Monoclinic MnAg2Au6Cu2 from first principles

MnAg2Au6Cu2 was modelled from MnAu8Cu2 (C2/m) by replacing 25% of the Au by Ag in an ordered pattern.

Method
The DFT code relaxed the cell in PBEsol, with the DFT code's soft PAW datasets, plane waves to 420 eV, Gaussian smearing of 0.1 eV. That geometry also served for the hybrid HSE06. A copy was also relaxed with the machine-learned potential MACE-MPA-0.

Computing times, on virtual CPUs of a shared AMD EPYC server
Method | k-points | One run
PBEsol | 9×9×6 | 2.7 min on 4 CPUs
r2SCAN | 9×9×6 | 91 s on 8 CPUs
HSE06 | 9×9×6 | 2.7 min on 16 CPUs
HISS | 9×9×6 | 2.6 min on 16 CPUs
MACE-MPA-0 | n/a | under 1 s on 1 CPU
PBEsol+DMFT (w2dynamics) | 10×6×10 | not given
One run is the wall time to compute the 11-atom cell from scratch, at fixed geometry with those k-points, plus any analysis of its bands, orbitals and charges, which differs between methods. DMFT's k-points and times are for primitive cells, which can have fewer atoms, and one run covers its bands and all the iterations of its loop.

The formation energy's elemental references include antiferromagnetic fcc Mn. HSE06 tends to make a metal's bands too wide and its moments too large, so a GGA is often nearer to measurement. Bulk MnAg2Au6Cu2 was computed with parallel spins. At its relaxed geometry under PBEsol, the lower of two antiparallel starts ends about 50 meV per magnetic atom higher, and no other order was tried.

Properties
Formation energy (eV/atom): PBEsol gives −0.012, MACE-MPA-0 gives −0.028
Spin moment per atom (μB): PBEsol gives 0.37, HSE06 gives 0.41
Volume per atom (Å³): PBEsol gives 15.72, MACE-MPA-0 gives 16.78
Bulk modulus (GPa): MACE-MPA-0 gives 117

It has no band gap in PBEsol. It has none in HSE06 or HISS either. Dynamical mean-field theory (PBEsol+DMFT in w2dynamics; U = 6 eV and J = 0.76 eV on Mn d) describes the paramagnet at 600 K. Such results depend on U and J. The paramagnet is a metal whose carriers scatter strongly off the large moments of Mn, so no mass enhancement is given. It has unscreened d moments of up to 3.8 μB.

Stability
At 0 K, MACE-MPA-0 finds no imaginary vibration in a supercell of 22 atoms. Its PBEsol energy of mixing from MnAu8Cu2 and MnAg8Cu2 in the C2/m structure is −17 meV/atom.

Structure
data_MnAg2Au6Cu2
_symmetry_space_group_name_H-M 'C2/m'
_symmetry_Int_Tables_number 12
_cell_length_a 14.157
_cell_length_b 4.043
_cell_length_c 6.312
_cell_angle_alpha 90
_cell_angle_beta 106.82
_cell_angle_gamma 90
loop_
_atom_site_label
_atom_site_fract_x
_atom_site_fract_y
_atom_site_fract_z
Mn1 0 0 0
Cu1 0.2768 0 0.3605
Au1 0.101 0 0.4567
Au2 0.8196 0 0.0787
Ag1 0.6444 0 0.1996
Au3 0.4562 0 0.2654